Ag2Sb2Se3S3 (Cm)

This crystal was built from AgNbSe3 (Cmcm) by replacing Nb by Sb, then replacing 50% of the Se by S in an ordered pattern.

The geometry is from r2SCAN (our DFT code, 500 eV cutoff) under symmetry constraints. Values from PBEsol (our DFT code), the machine-learned potential MACE-MPA-0 and mBEEF (VASP) follow a separate relaxation.

Computing times, on virtual CPUs of a shared AMD EPYC server
Method | k-points | One run
r2SCAN (our DFT code) | 8×8×4 | 3.5 min on 1 CPU
r2SCAN (VASP) | 8×8×4 | not given
PBEsol (our DFT code) | 8×8×4 | 2.3 min on 1 CPU
r2SCAN+D4+SOC (our DFT code) | 8×8×4 | 3.1 min on 6 CPUs
mBEEF (VASP) | 8×8×4 | not given
HSE06 (VASP) | 5×5×2 | not given
MACE-MPA-0 | n/a | under 1 s on 1 CPU
One run is the wall time to compute the 10-atom cell from scratch, at fixed geometry with those k-points, plus any analysis of its bands, orbitals and charges, which differs between methods.

A machine-learned potential finds that this structure, once disturbed, distorts and gains at least 26 meV per atom. Spin-orbit coupling is left out of the properties listed below, though the crystal holds Sb. The formation energy's elemental references include the S8 molecule. mBEEF is a meta-GGA that was fitted to molecules, solids and adsorption together. mBEEF typically makes a semiconductor's gap 0.5 eV too narrow.

Property | r2SCAN | PBEsol | MACE-MPA-0 | mBEEF
Band gap (eV) | 0.00 | 0.00 | n/a | 0.14
Formation energy (eV/atom) | −0.064 | −0.059 | −0.036 | 0.015
Volume per atom (Å³) | 23.70 | 22.43 | 24.01 | 24.18

It has no band gap in r2SCAN.

At 0 K, r2SCAN finds it unstable, with imaginary vibration at the zone centre (down to 70i cm⁻¹).

data_Ag2Sb2Se3S3
_symmetry_space_group_name_H-M 'Cm'
_symmetry_Int_Tables_number 8
_cell_length_a 13.984
_cell_length_b 3.956
_cell_length_c 8.569
_cell_angle_alpha 90
_cell_angle_beta 90.06
_cell_angle_gamma 90
loop_
_atom_site_label
_atom_site_fract_x
_atom_site_fract_y
_atom_site_fract_z
Se1 0.8934 0 0.7492
S1 0.1119 0 0.2482
Se2 0.3775 0 0.3843
S2 0.6219 0 0.6224
Se3 0.6205 0 0.8838
S3 0.3754 0 0.1232
Sb1 0.2587 0 0.7386
Sb2 0.7366 0 0.2377
Ag1 0.9949 0 0.0161
Ag2 0.0092 0 0.4966

Ag has 3 S at 2.57 to 2.75 and 3 Se at 2.69 to 2.88 Å.